Computed properties of Sn3PtSe4S4 (C2/m)

Sn3PtSe4S4 was built from Sn3PtS8 (R-3m; itself made from SnS2 by substitution) by replacing 50% of the S by Se in an ordered pattern.

How was it computed?
The geometry is from PBEsol (VASP, 450 eV cutoff) under symmetry constraints. Single-point runs followed with the hybrid HSE06@PBE (GPAW). Values from the machine-learned potential PET-OMat-S follow a separate relaxation.

Computing times, on virtual CPUs of a shared server
Method | k-points | One run
PBEsol (VASP) | 4×4×4 | not given
r2SCAN (VASP) | 4×4×4 | not given
HSE06@PBE (GPAW) | 3×3×3 | 5.4 min on 4 CPUs
PET-OMat-S | n/a | under 1 s on 1 CPU
One run is the wall time to compute the 12-atom cell from scratch, at fixed geometry with those k-points, plus any analysis of its bands, orbitals and charges, which differs between methods.

Spin-orbit coupling is left out of the properties listed below, though the crystal holds Pt. The formation energy's elemental references include the S8 molecule.

Where are the atoms?
The crystal is monoclinic (C2/m). Its primitive cell in POSCAR format:
Sn3PtSe4S4
1.0
-3.764 -2.2391 5.9337
3.6928 -2.132 5.9277
0.0572 4.3793 5.9337
Se S Sn Pt
4 4 3 1
Direct
0.7602 0.7537 0.7602
0.7418 0.2479 0.7418
0.2398 0.2463 0.2398
0.2582 0.7521 0.2582
0.7231 0.7282 0.2837
0.2837 0.7282 0.7231
0.2769 0.2718 0.7163
0.7163 0.2718 0.2769
0.5 0 0.5
0.5 0.5 0
0 0.5 0.5
0.5 0.5 0.5

What does the calculation predict?
Property | Method and value
Band gap (eV) | PBEsol gives 0.24, HSE06@PBE gives 0.83
Formation energy (eV/atom) | PBEsol gives −0.399, PET-OMat-S gives −0.379
Volume per atom (Å³) | PBEsol gives 24.19, PET-OMat-S gives 25.40
Bulk modulus (GPa) | PET-OMat-S gives 36

The PBEsol gap is so narrow that the bands may be crossed or inverted.

What is known of its stability?
At 0 K, PET-OMat-S finds no imaginary vibration at the zone centre. Its PBEsol energy of mixing from Sn3PtS8 and Sn3PtSe8 in the R-3m structure is +7 meV/atom.